Relaxed structures: NbNO

In NbNO, every Nb atom was replaced by V or Ta. Each began in the structure of NbNO, and the atoms and the lattice relaxed within its symmetry.

NbNO (P21/c), relaxed in r2SCAN (our DFT code):
{"group": "P2_1/c", "cell": {"a": 4.982, "b": 5.039, "c": 5.196, "beta": 99.71}, "sites": [["N", "4e", 0.0549, 0.745, 0.5252], ["Nb", "4e", 0.2074, 0.0483, 0.2805], ["O", "4e", 0.4393, 0.178, 0.6505]]}

NbNO (P21/c), relaxed in BLYP+U (VASP):
{"group": "P2_1/c", "cell": {"a": 5.11, "b": 5.144, "c": 5.335, "beta": 99.77}, "sites": [["N", "4e", 0.0517, 0.7453, 0.5284], ["Nb", "4e", 0.2083, 0.0483, 0.2789], ["O", "4e", 0.4401, 0.1801, 0.6476]]}

VNO (P21/c), relaxed in BLYP+U (VASP):
{"group": "P2_1/c", "cell": {"a": 4.871, "b": 4.824, "c": 5.034, "beta": 99.94}, "sites": [["N", "4e", 0.0542, 0.7423, 0.5283], ["O", "4e", 0.4349, 0.1826, 0.6459], ["V", "4e", 0.2113, 0.0568, 0.2795]]}

VNO (P21/c), held on the lattice of NbNO, relaxed in r2SCAN (our DFT code) (doubtful: two programs disagree under PBEsol):
{"group": "P2_1/c", "cell": {"a": 4.982, "b": 5.04, "c": 5.196, "beta": 99.71}, "sites": [["N", "4e", 0.038, 0.697, 0.653], ["O", "4e", 0.4245, 0.1714, 0.6267], ["V", "4e", 0.2228, 0.1181, 0.2944]]}

VNO (P21/c), held on the lattice of NbNO, relaxed in PBEsol (our DFT code) (doubtful: two programs disagree under PBEsol):
{"group": "P2_1/c", "cell": {"a": 4.955, "b": 5.02, "c": 5.17, "beta": 99.99}, "sites": [["N", "4e", 0.034, 0.694, 0.6444], ["O", "4e", 0.4353, 0.1778, 0.621], ["V", "4e", 0.2244, 0.1166, 0.2866]]}
